K6B2Sb2AsP (P1)

This crystal was derived from K3BP2 (C2/c) by replacing 25% of the P by As in an ordered pattern, then replacing 66.7% of the P by Sb in an ordered pattern.

The geometry is from r2SCAN (our DFT code, 500 eV cutoff). Single-point runs followed with the hybrid HSE06 (our DFT code). Values from PBEsol (our DFT code) follow a separate relaxation.

Computing times, on virtual CPUs of a shared AMD EPYC server
Method | k-points | One run
r2SCAN (our DFT code) | 4×4×3 | 1.9 min on 1 CPU
PBEsol (our DFT code) | 4×4×3 | 83 s on 1 CPU
TASK (VASP) | 4×4×3 | not given
HSE06 (our DFT code) | 2×2×2 | 52 s on 1 CPU
One run is the wall time to compute the 12-atom cell from scratch, at fixed geometry with those k-points, plus any analysis of its bands, orbitals and charges, which differs between methods.

Spin-orbit coupling is left out of the properties listed below, though the crystal holds Sb. The formation energy's elemental references include orthorhombic P.

data_K6B2Sb2AsP
_symmetry_space_group_name_H-M 'P1'
_symmetry_Int_Tables_number 1
_cell_length_a 6.816
_cell_length_b 6.824
_cell_length_c 9.368
_cell_angle_alpha 74.22
_cell_angle_beta 74.49
_cell_angle_gamma 86.03
loop_
_atom_site_label
_atom_site_fract_x
_atom_site_fract_y
_atom_site_fract_z
B1 0.7983 0.2332 0.7634
B2 0.228 0.7943 0.2591
As1 0.3682 0.9183 0.3549
Sb1 0.6526 0.0918 0.645
Sb2 0.0877 0.6476 0.1424
P1 0.9161 0.3678 0.8522
K1 0.1364 0.8491 0.7403
K2 0.8508 0.1394 0.2371
K3 0.6375 0.7345 0.0194
K4 0.3458 0.2328 0.9794
K5 0.2334 0.35 0.4852
K6 0.7453 0.6413 0.5217

Property | r2SCAN | HSE06 | PBEsol
Band gap (eV) | 1.73 | 2.03 | 1.45
Formation energy (eV/atom) | −0.426 | n/a | −0.243
Volume per atom (Å³) | 33.67 | n/a | 32.57
Mean static permittivity | 9.1 | n/a | 10.2

In r2SCAN the gap is indirect; the valence edge is mainly Sb p and As p. TASK in the program VASP disagrees on the band gap, giving 2.69 eV. mBJ in the program VASP has no result, as it failed a test of convergence.

At 0 K, r2SCAN finds no imaginary vibration at the zone centre.